Y2SiS (R-3m)

This crystal was derived from Sc2GeS (R-3m) by replacing Sc by Y, then replacing Ge by Si.

We optimised the atoms and lattice with plane-wave PBEsol, keeping the symmetry. For comparison we relaxed it with the hybrid HSE06, the machine-learned potential PET-OMAD-S and r2SCAN.

Computing times, on virtual CPUs of a shared AMD EPYC server
Method | k-points | One run
PBEsol | 11×11×11 | 24 s on 1 CPU
r2SCAN | 11×11×11 | 23 s on 1 CPU
HSE06 | 9×9×9 | 51 s on 6 CPUs
HSEsol | 9×9×9 | 38 s on 6 CPUs
PET-OMAD-S | n/a | under 1 s on 1 CPU
One run is the wall time to compute the 4-atom cell from scratch, at fixed geometry with those k-points, plus any analysis of its bands, orbitals and charges, which differs between methods.

The formation energy's elemental references include the S8 molecule. HSE06 tends to make a metal's bands too wide and its moments too large, so a GGA is often nearer to measurement. The density of states is a broadened average over interpolated bands, and can be 20% or more from the value at the Fermi level itself.

Formation energy (eV/atom): PBEsol gives −1.467, HSE06 gives −1.563, PET-OMAD-S gives −1.474, r2SCAN gives −1.611
Volume per atom (Å³): PBEsol gives 22.27, HSE06 gives 23.26, PET-OMAD-S gives 22.33, r2SCAN gives 23.41
Bulk modulus (GPa): PBEsol gives 79, HSE06 gives 73, PET-OMAD-S gives 73, r2SCAN gives 74
Density of states at E_F (states/eV per atom): PBEsol gives 0.32, HSE06 gives 0.18, r2SCAN gives 0.23
Shear modulus (GPa): PBEsol gives 41, HSE06 gives 46, PET-OMAD-S gives 45, r2SCAN gives 46
Debye temperature from elasticity (K): PBEsol gives 360, HSE06 gives 382, PET-OMAD-S gives 375, r2SCAN gives 383

It has no band gap in PBEsol, and the states at the Fermi level are mainly Y d and Si p. It has none in HSE06 or HSEsol either.

At 0 K, PBEsol finds no imaginary vibration at the zone centre.

{"space_group": "R-3m (No. 166, hexagonal axes)", "abc_angstrom": [3.956, 3.956, 19.721], "angles": [90, 90, 120], "sites": [["S", "3b", 0, 0, 0.5], ["Y", "6c", 0, 0, 0.2495], ["Si", "3a", 0, 0, 0]]}